Relaxed structures: MoV3Se8

Biaxial strain was applied to MoV3Se8 in the (001) plane. Positive strain is tensile. Indices refer to the conventional cell of the ordered crystal (C2/m). The atoms and the rest of the lattice relaxed, so that the only stress is the imposed one.

MoV3Se8 (C2/m), spin-polarized, relaxed in PBEsol (GPAW):
{"group": "C2/m", "cell": {"a": 10.839, "b": 6.575, "c": 6.229, "beta": 90.21}, "sites": [["Mo", "2c", 0, 0, 0.5], ["Se", "4i", 0.1028, 0, 0.8587], ["Se", "4i", 0.1037, 0.5, 0.8555], ["Se", "8j", 0.1496, 0.2525, 0.3549], ["V", "2d", 0, 0.5, 0.5], ["V", "4e", 0.25, 0.25, 0]]}

MoV3Se8 (C2/m), -0.8% biaxial strain in the (001) plane, spin-polarized, relaxed in PBEsol (GPAW):
{"group": "C2/m", "cell": {"a": 10.754, "b": 6.521, "c": 6.25, "beta": 90.2}, "sites": [["Mo", "2c", 0, 0, 0.5], ["Se", "4i", 0.1018, 0, 0.8585], ["Se", "4i", 0.1027, 0.5, 0.8552], ["Se", "8j", 0.1506, 0.2528, 0.3543], ["V", "2d", 0, 0.5, 0.5], ["V", "4e", 0.25, 0.25, 0]]}

MoV3Se8 (C2/m), -1.6% biaxial strain in the (001) plane, spin-polarized, relaxed in PBEsol (GPAW):
{"group": "C2/m", "cell": {"a": 10.667, "b": 6.469, "c": 6.27, "beta": 90.2}, "sites": [["Mo", "2c", 0, 0, 0.5], ["Se", "4i", 0.1009, 0, 0.8582], ["Se", "4i", 0.1018, 0.5, 0.8547], ["Se", "8j", 0.1517, 0.2531, 0.354], ["V", "2d", 0, 0.5, 0.5], ["V", "4e", 0.25, 0.25, 0]]}

MoV3Se8 (C2/m), -2.4% biaxial strain in the (001) plane, spin-polarized, relaxed in PBEsol (GPAW):
{"group": "C2/m", "cell": {"a": 10.58, "b": 6.416, "c": 6.29, "beta": 90.2}, "sites": [["Mo", "2c", 0, 0, 0.5], ["Se", "4i", 0.1, 0, 0.8579], ["Se", "4i", 0.1009, 0.5, 0.8541], ["Se", "8j", 0.1526, 0.2534, 0.3535], ["V", "2d", 0, 0.5, 0.5], ["V", "4e", 0.25, 0.25, 0]]}

MoV3Se8 (C2/m), -2.4% biaxial strain in the (001) plane, other dimensions held, spin-polarized, relaxed in PBEsol (GPAW):
{"group": "C2/m", "cell": {"a": 10.58, "b": 6.416, "c": 6.228, "beta": 90.2}, "sites": [["Mo", "2c", 0, 0, 0.5], ["Se", "4i", 0.0998, 0, 0.8592], ["Se", "4i", 0.1007, 0.5, 0.8549], ["Se", "8j", 0.1528, 0.2534, 0.3541], ["V", "2d", 0, 0.5, 0.5], ["V", "4e", 0.25, 0.25, 0]]}
